Relaxed structures: LaCuOS

Biaxial strain was applied to LaCuOS in the (110) plane. Positive strain is tensile. The atoms and the rest of the lattice relaxed, so that the only stress is the imposed one.

LaCuOS (P4/nmm), relaxed in PBE (VASP):
{"group": "P4/nmm", "origin": 2, "cell": {"a": 3.996, "c": 8.556}, "sites": [["Cu", "2b", 0.25, 0.75, 0.5], ["La", "2c", 0.25, 0.25, 0.8519], ["O", "2a", 0.25, 0.75, 0], ["S", "2c", 0.25, 0.25, 0.3401]]}

LaCuOS (P4/nmm), relaxed in PBE+U (Quantum ESPRESSO) (doubtful):
{"group": "P4/nmm", "origin": 2, "cell": {"a": 4.024, "c": 8.692}, "sites": [["Cu", "2b", 0.25, 0.75, 0.5], ["La", "2c", 0.25, 0.25, 0.8547], ["O", "2a", 0.25, 0.75, 0], ["S", "2c", 0.25, 0.25, 0.3364]]}

LaCuOS (P4/nmm), +0.5% biaxial strain in the (110) plane, relaxed in PBE (VASP):
{"group": "Cmme", "cell": {"a": 5.629, "b": 5.678, "c": 8.598}, "sites": [["Cu", "4b", 0.25, 0, 0.5], ["La", "4g", 0, 0.25, 0.8524], ["O", "4a", 0.25, 0, 0], ["S", "4g", 0, 0.25, 0.3403]]}

LaCuOS (P4/nmm), +1% biaxial strain in the (110) plane, relaxed in PBE (VASP):
{"group": "Cmme", "cell": {"a": 5.606, "b": 5.707, "c": 8.64}, "sites": [["Cu", "4b", 0.25, 0, 0.5], ["La", "4g", 0, 0.25, 0.8529], ["O", "4a", 0.25, 0, 0], ["S", "4g", 0, 0.25, 0.3405]]}

LaCuOS (P4/nmm), +1.5% biaxial strain in the (110) plane, relaxed in PBE (VASP):
{"group": "Cmme", "cell": {"a": 5.585, "b": 5.735, "c": 8.683}, "sites": [["Cu", "4b", 0.25, 0, 0.5], ["La", "4g", 0, 0.25, 0.8534], ["O", "4a", 0.25, 0, 0], ["S", "4g", 0, 0.25, 0.3408]]}

LaCuOS (P4/nmm), +1.5% biaxial strain in the (110) plane, relaxed in PBE+U (Quantum ESPRESSO) (doubtful):
{"group": "Cmme", "cell": {"a": 5.634, "b": 5.776, "c": 8.819}, "sites": [["Cu", "4b", 0.25, 0, 0.5], ["La", "4g", 0, 0.25, 0.8563], ["O", "4a", 0.25, 0, 0], ["S", "4g", 0, 0.25, 0.337]]}

LaCuOS (P4/nmm), +1.5% biaxial strain in the (110) plane, other dimensions held, relaxed in PBE (VASP):
{"group": "Cmme", "cell": {"a": 5.65, "b": 5.735, "c": 8.683}, "sites": [["Cu", "4b", 0.25, 0, 0.5], ["La", "4g", 0, 0.25, 0.8542], ["O", "4a", 0.25, 0, 0], ["S", "4g", 0, 0.25, 0.3413]]}
